Relaxed structures: PtNiSi2

In PtNiSi2, one Pt atom in 8 was replaced by Fe, Co or Ag. All runs used one cell of 32 atoms, in which the atoms and the lattice relaxed.

Fe substituting for Pt in PtNiSi2 (P4mm), 1 in 8, relaxed in r2SCAN (VASP):
{"group": "I4mm", "cell": {"a": 9.226, "c": 9.633}, "sites": [["Fe", "2a", 0, 0, 0.333], ["Ni", "8d", 0, 0.2487, 0.1639], ["Ni", "8d", 0, 0.2508, 0.6628], ["Pt", "2a", 0, 0, 0.8298], ["Pt", "4b", 0, 0.5, 0.3312], ["Pt", "8c", 0.2494, 0.2494, 0.3291], ["Si", "2a", 0, 0, 0.0917], ["Si", "2a", 0, 0, 0.5721], ["Si", "4b", 0, 0.5, 0.0813], ["Si", "8c", 0.2494, 0.2494, 0.0816], ["Si", "8d", 0, 0.2356, 0.4234], ["Si", "8d", 0, 0.2506, 0.9262]]}

Fe substituting for Pt in PtNiSi2 (P4mm), 1 in 8, relaxed in PBEsol (VASP):
{"group": "I4mm", "cell": {"a": 9.168, "c": 9.665}, "sites": [["Fe", "2a", 0, 0, 0.3333], ["Ni", "8d", 0, 0.249, 0.1643], ["Ni", "8d", 0, 0.2507, 0.663], ["Pt", "2a", 0, 0, 0.8292], ["Pt", "4b", 0, 0.5, 0.3308], ["Pt", "8c", 0.2494, 0.2494, 0.3284], ["Si", "2a", 0, 0, 0.0922], ["Si", "2a", 0, 0, 0.573], ["Si", "4b", 0, 0.5, 0.0812], ["Si", "8c", 0.2495, 0.2495, 0.0815], ["Si", "8d", 0, 0.2368, 0.4234], ["Si", "8d", 0, 0.2502, 0.9265]]}

Co substituting for Pt in PtNiSi2 (P4mm), 1 in 8, relaxed in r2SCAN (VASP):
{"group": "I4mm", "cell": {"a": 9.232, "c": 9.623}, "sites": [["Co", "2a", 0, 0, 0.3328], ["Ni", "8d", 0, 0.247, 0.165], ["Ni", "8d", 0, 0.2503, 0.6623], ["Pt", "2a", 0, 0, 0.8297], ["Pt", "4b", 0, 0.5, 0.3307], ["Pt", "8c", 0.2492, 0.2492, 0.3292], ["Si", "2a", 0, 0, 0.0907], ["Si", "2a", 0, 0, 0.573], ["Si", "4b", 0, 0.5, 0.0813], ["Si", "8c", 0.2492, 0.2492, 0.0815], ["Si", "8d", 0, 0.238, 0.4233], ["Si", "8d", 0, 0.2502, 0.9263]]}

Co substituting for Pt in PtNiSi2 (P4mm), 1 in 8, relaxed in PBEsol (VASP):
{"group": "I4mm", "cell": {"a": 9.174, "c": 9.654}, "sites": [["Co", "2a", 0, 0, 0.3331], ["Ni", "8d", 0, 0.2473, 0.1654], ["Ni", "8d", 0, 0.2502, 0.6625], ["Pt", "2a", 0, 0, 0.829], ["Pt", "4b", 0, 0.5, 0.3302], ["Pt", "8c", 0.2494, 0.2494, 0.3285], ["Si", "2a", 0, 0, 0.0912], ["Si", "2a", 0, 0, 0.5737], ["Si", "4b", 0, 0.5, 0.0813], ["Si", "8c", 0.2495, 0.2495, 0.0815], ["Si", "8d", 0, 0.2387, 0.4231], ["Si", "8d", 0, 0.25, 0.9266]]}

Ag substituting for Pt in PtNiSi2 (P4mm), 1 in 8, relaxed in r2SCAN (VASP):
{"group": "I4mm", "cell": {"a": 9.306, "c": 9.728}, "sites": [["Ag", "2a", 0, 0, 0.3195], ["Ni", "8d", 0, 0.248, 0.1586], ["Ni", "8d", 0, 0.2524, 0.6661], ["Pt", "2a", 0, 0, 0.8248], ["Pt", "4b", 0, 0.5, 0.3296], ["Pt", "8c", 0.2438, 0.2438, 0.3321], ["Si", "2a", 0, 0, 0.0711], ["Si", "2a", 0, 0, 0.5802], ["Si", "4b", 0, 0.5, 0.0821], ["Si", "8c", 0.2474, 0.2474, 0.0838], ["Si", "8d", 0, 0.2492, 0.9221], ["Si", "8d", 0, 0.2572, 0.4325]]}

Ag substituting for Pt in PtNiSi2 (P4mm), 1 in 8, relaxed in PBEsol (VASP):
{"group": "I4mm", "cell": {"a": 9.239, "c": 9.753}, "sites": [["Ag", "2a", 0, 0, 0.3191], ["Ni", "8d", 0, 0.2483, 0.1596], ["Ni", "8d", 0, 0.2518, 0.6662], ["Pt", "2a", 0, 0, 0.8246], ["Pt", "4b", 0, 0.5, 0.3289], ["Pt", "8c", 0.2444, 0.2444, 0.3312], ["Si", "2a", 0, 0, 0.0717], ["Si", "2a", 0, 0, 0.58], ["Si", "4b", 0, 0.5, 0.0821], ["Si", "8c", 0.2479, 0.2479, 0.0837], ["Si", "8d", 0, 0.2494, 0.9228], ["Si", "8d", 0, 0.2562, 0.4322]]}
